Relaxed structures: VNiSb

In VNiSb at 2.5 GPa, every Ni atom was replaced by Fe, Co or Pd. Each began in the structure of VNiSb, and the atoms and the lattice relaxed at 2.5 GPa within its symmetry.

VNiSb (F-43m), at 2.5 GPa, spin-polarized, relaxed in MS-PBEl (VASP):
{"group": "F-43m", "cell": {"a": 5.831}, "sites": [["Ni", "4c", 0.25, 0.25, 0.25], ["Sb", "4b", 0, 0, 0.5], ["V", "4a", 0, 0, 0]]}

VFeSb (F-43m), at 2.5 GPa, relaxed in r2SCAN (our DFT code):
{"group": "F-43m", "cell": {"a": 5.725}, "sites": [["Fe", "4c", 0.25, 0.25, 0.25], ["Sb", "4b", 0, 0, 0.5], ["V", "4a", 0, 0, 0]]}

VFeSb (F-43m), at 2.5 GPa, relaxed in PBEsol (VASP):
{"group": "F-43m", "cell": {"a": 5.696}, "sites": [["Fe", "4c", 0.25, 0.25, 0.25], ["Sb", "4b", 0, 0, 0.5], ["V", "4a", 0, 0, 0]]}

VFeSb (F-43m), at 2.5 GPa, relaxed in LDA (our DFT code):
{"group": "F-43m", "cell": {"a": 5.648}, "sites": [["Fe", "4c", 0.25, 0.25, 0.25], ["Sb", "4b", 0, 0, 0.5], ["V", "4a", 0, 0, 0]]}

VFeSb (F-43m), at 2.5 GPa, relaxed in MS-PBEl (VASP):
{"group": "F-43m", "cell": {"a": 5.722}, "sites": [["Fe", "4c", 0.25, 0.25, 0.25], ["Sb", "4b", 0, 0, 0.5], ["V", "4a", 0, 0, 0]]}

VFeSb (F-43m), at 2.5 GPa, relaxed in HSE06 (our DFT code):
{"group": "F-43m", "cell": {"a": 5.684}, "sites": [["Fe", "4c", 0.25, 0.25, 0.25], ["Sb", "4b", 0, 0, 0.5], ["V", "4a", 0, 0, 0]]}

VCoSb (F-43m), at 2.5 GPa, spin-polarized, relaxed in r2SCAN (our DFT code) (doubtful):
{"group": "F-43m", "cell": {"a": 5.775}, "sites": [["Co", "4c", 0.25, 0.25, 0.25], ["Sb", "4b", 0, 0, 0.5], ["V", "4a", 0, 0, 0]]}

VCoSb (F-43m), at 2.5 GPa, spin-polarized, relaxed in PBEsol (VASP):
{"group": "F-43m", "cell": {"a": 5.718}, "sites": [["Co", "4c", 0.25, 0.25, 0.25], ["Sb", "4b", 0, 0, 0.5], ["V", "4a", 0, 0, 0]]}

VCoSb (F-43m), at 2.5 GPa, spin-polarized, relaxed in LDA (our DFT code):
{"group": "F-43m", "cell": {"a": 5.666}, "sites": [["Co", "4c", 0.25, 0.25, 0.25], ["Sb", "4b", 0, 0, 0.5], ["V", "4a", 0, 0, 0]]}

VCoSb (F-43m), at 2.5 GPa, spin-polarized, relaxed in MS-PBEl (VASP):
{"group": "F-43m", "cell": {"a": 5.758}, "sites": [["Co", "4c", 0.25, 0.25, 0.25], ["Sb", "4b", 0, 0, 0.5], ["V", "4a", 0, 0, 0]]}

VPdSb (F-43m), at 2.5 GPa, spin-polarized, relaxed in r2SCAN (our DFT code):
{"group": "F-43m", "cell": {"a": 6.141}, "sites": [["Pd", "4c", 0.25, 0.25, 0.25], ["Sb", "4b", 0, 0, 0.5], ["V", "4a", 0, 0, 0]]}

VPdSb (F-43m), at 2.5 GPa, spin-polarized, relaxed in PBEsol (VASP):
{"group": "F-43m", "cell": {"a": 6.07}, "sites": [["Pd", "4c", 0.25, 0.25, 0.25], ["Sb", "4b", 0, 0, 0.5], ["V", "4a", 0, 0, 0]]}

VPdSb (F-43m), at 2.5 GPa, spin-polarized, relaxed in LDA (our DFT code):
{"group": "F-43m", "cell": {"a": 6.017}, "sites": [["Pd", "4c", 0.25, 0.25, 0.25], ["Sb", "4b", 0, 0, 0.5], ["V", "4a", 0, 0, 0]]}

VPdSb (F-43m), at 2.5 GPa, spin-polarized, relaxed in MS-PBEl (VASP):
{"group": "F-43m", "cell": {"a": 6.137}, "sites": [["Pd", "4c", 0.25, 0.25, 0.25], ["Sb", "4b", 0, 0, 0.5], ["V", "4a", 0, 0, 0]]}

VPdSb (F-43m), at 2.5 GPa, spin-polarized, relaxed in HSE06 (our DFT code):
{"group": "F-43m", "cell": {"a": 6.155}, "sites": [["Pd", "4c", 0.25, 0.25, 0.25], ["Sb", "4b", 0, 0, 0.5], ["V", "4a", 0, 0, 0]]}
